Crystal record: Mg3Y3Cu2Ga (P-62m)

The starting structure is a calculated one from the Open Quantum Materials Database.

Method
Structure relaxed by r2SCAN in our DFT code. Also run on that structure: the hybrid HSE06 (our DFT code). Relaxed separately: PBEsol (our DFT code).

Computing times, on virtual CPUs of a shared AMD EPYC server
Method | k-points | One run
r2SCAN (our DFT code) | 5×5×8 | 58 s on 1 CPU
r2SCAN (VASP) | 5×5×8 | not given
PBEsol (our DFT code) | 5×5×8 | 42 s on 1 CPU
r2SCAN+D3(BJ)-ATM (our DFT code) | 5×5×8 | 48 s on 1 CPU
HSE06 (our DFT code) | 5×5×8 | 73 s on 6 CPUs
HISS (our DFT code) | 5×5×8 | 78 s on 6 CPUs
One run is the wall time to compute the 9-atom cell from scratch, at fixed geometry with those k-points, plus any analysis of its bands, orbitals and charges, which differs between methods.

HSE06 tends to make a metal's bands too wide and its moments too large, so a GGA is often nearer to measurement. The density of states is a broadened average over interpolated bands, and can be 20% or more from the value at the Fermi level itself.

Structure
The crystal is hexagonal (P-62m). Its primitive cell in JSON:
{"lattice_angstrom": [[7.5128, 0.0, 0.0], [-3.7564, 6.5062, 0.0], [0.0, 0.0, 4.0276]], "species": ["Mg", "Mg", "Mg", "Cu", "Cu", "Ga", "Y", "Y", "Y"], "fractional": [[0.0, 0.248, 0.5], [0.248, 0.0, 0.5], [0.752, 0.752, 0.5], [0.6667, 0.3333, 0.5], [0.3333, 0.6667, 0.5], [0.0, 0.0, 0.0], [0.0, 0.5847, 0.0], [0.5847, 0.0, 0.0], [0.4153, 0.4153, 0.0]]}

Stability
At 0 K, PBEsol finds no imaginary vibration at the zone centre.

Properties
Property | Method and value
Formation energy (eV/atom) | r2SCAN gives −0.296, PBEsol gives −0.267
Volume per atom (Å³) | r2SCAN gives 21.87, PBEsol gives 21.23
Bulk modulus (GPa) | PBEsol gives 64
Density of states at E_F (states/eV per atom) | r2SCAN gives 0.62, HSE06 gives 0.52, PBEsol gives 0.68
Shear modulus (GPa) | PBEsol gives 27
Debye temperature from elasticity (K) | PBEsol gives 290

It has no band gap in r2SCAN. It has none in HSE06 or HISS either. With 6×6×10 k-points in place of 5×5×8, r2SCAN gives a density of states at E_F of 0.68 states/eV per atom.